Relaxed structures: Sr2NiMoO6

Biaxial strain was applied to Sr2NiMoO6 in the (001) plane. Positive strain is tensile. The atoms and the rest of the lattice relaxed, so that the only stress is the imposed one.

Sr2NiMoO6 (Fm-3m), -2% biaxial strain in the (001) plane, spin-polarized, relaxed in PBEsol (VASP):
{"group": "I4/mmm", "cell": {"a": 5.415, "c": 7.952}, "sites": [["Mo", "2b", 0, 0, 0.5], ["Ni", "2a", 0, 0, 0], ["O", "4e", 0, 0, 0.2569], ["O", "8h", 0.2464, 0.2464, 0.5], ["Sr", "4d", 0, 0.5, 0.25]]}

Sr2NiMoO6 (Fm-3m), -1% biaxial strain in the (001) plane, spin-polarized, relaxed in PBEsol (VASP):
{"group": "I4/mmm", "cell": {"a": 5.47, "c": 7.88}, "sites": [["Mo", "2b", 0, 0, 0.5], ["Ni", "2a", 0, 0, 0], ["O", "4e", 0, 0, 0.2562], ["O", "8h", 0.2455, 0.2455, 0.5], ["Sr", "4d", 0, 0.5, 0.25]]}

Sr2NiMoO6 (Fm-3m), +1% biaxial strain in the (001) plane, spin-polarized, relaxed in PBEsol (VASP):
{"group": "I4/mmm", "cell": {"a": 5.58, "c": 7.751}, "sites": [["Mo", "2b", 0, 0, 0.5], ["Ni", "2a", 0, 0, 0], ["O", "4e", 0, 0, 0.2548], ["O", "8h", 0.2435, 0.2435, 0.5], ["Sr", "4d", 0, 0.5, 0.25]]}

Sr2NiMoO6 (Fm-3m), +2% biaxial strain in the (001) plane, spin-polarized, relaxed in PBEsol (VASP):
{"group": "I4/mmm", "cell": {"a": 5.636, "c": 7.694}, "sites": [["Mo", "2b", 0, 0, 0.5], ["Ni", "2a", 0, 0, 0], ["O", "4e", 0, 0, 0.2541], ["O", "8h", 0.2423, 0.2423, 0.5], ["Sr", "4d", 0, 0.5, 0.25]]}

Sr2NiMoO6 (Fm-3m), +2% biaxial strain in the (001) plane, other dimensions held, spin-polarized, relaxed in PBEsol (VASP):
{"group": "I4/mmm", "cell": {"a": 5.636, "c": 7.814}, "sites": [["Mo", "2b", 0, 0, 0.5], ["Ni", "2a", 0, 0, 0], ["O", "4e", 0, 0, 0.2556], ["O", "8h", 0.2422, 0.2422, 0.5], ["Sr", "4d", 0, 0.5, 0.25]]}
